Relaxed structures: CdZnIn4O8

One point defect at a time was put into CdZnIn4O8: O vacancy (next to 1 Cd and 3 In); O interstitial; Cd interstitial. The perfect cell has 28 atoms. Its lattice was held, and the atoms relaxed.

A neutral O vacancy (next to 1 Cd and 3 In) in CdZnIn4O8 (F-43m), 28-atom cell, relaxed in PBEsol (VASP):
27
Lattice="0 4.539 -4.539 0 4.539 4.539 9.078 0 0" pbc="T T T"
Zn 4.526 4.523 -4.523
O 8.07 3.514 -3.514
In 1.156 3.422 -3.422
In 7.967 5.678 -3.385
O 3.354 3.318 -3.318
O 5.727 5.706 -3.329
Cd 6.795 2.262 -2.262
O 3.347 1.188 -1.188
O 1.174 3.343 -1.191
O 7.865 5.715 -1.176
O 5.727 7.868 -1.167
In 1.128 1.131 -1.131
In 3.363 3.411 -1.118
In 5.665 5.658 -1.119
In 7.967 7.924 -1.139
O 8.049 1.009 -1.009
O 5.514 3.493 -0.978
O 3.491 5.577 -1.038
Zn 9.065 4.534 0.005
O 1.064 1.061 1.039
O 5.514 5.517 1.046
In 3.363 5.657 1.128
O 7.843 3.344 1.195
In 5.635 3.365 1.174
O 1.174 5.73 1.196
Cd 2.505 2.508 2.031
O 1.064 3.5 3.478

A neutral O interstitial in CdZnIn4O8 (F-43m), 28-atom cell, relaxed in PBEsol (VASP):
29
Lattice="0 4.539 -4.539 0 4.539 4.539 9.078 0 0" pbc="T T T"
In 0.963 3.364 -3.364
O 3.002 3.911 -3.074
Cd 2.248 6.719 -2.262
O 7.866 5.694 -1.258
O 1.108 3.298 -1.154
In 5.646 5.653 -1.22
O 5.492 3.493 -1.1
In 3.312 3.391 -1.026
O 3.509 5.531 -0.994
O 1.026 8.019 -1.006
Zn 9.043 4.534 -0.039
O 3.945 7.704 0.634
O 5.59 5.491 0.942
O 7.952 8.044 0.941
O 0.938 1.023 0.996
In 5.714 3.381 1.03
In 7.908 1.137 1.05
O 5.743 1.202 1.088
O 7.911 3.337 1.11
O 3.52 3.474 1.081
In 3.423 5.633 1.121
O 1.214 5.731 1.182
Cd 6.747 6.782 2.21
O 5.819 3.307 3.182
In 7.971 3.362 3.306
O 3.365 5.772 3.268
O 8.043 5.526 3.429
In 1.134 5.626 3.395
Zn 4.786 4.667 4.233
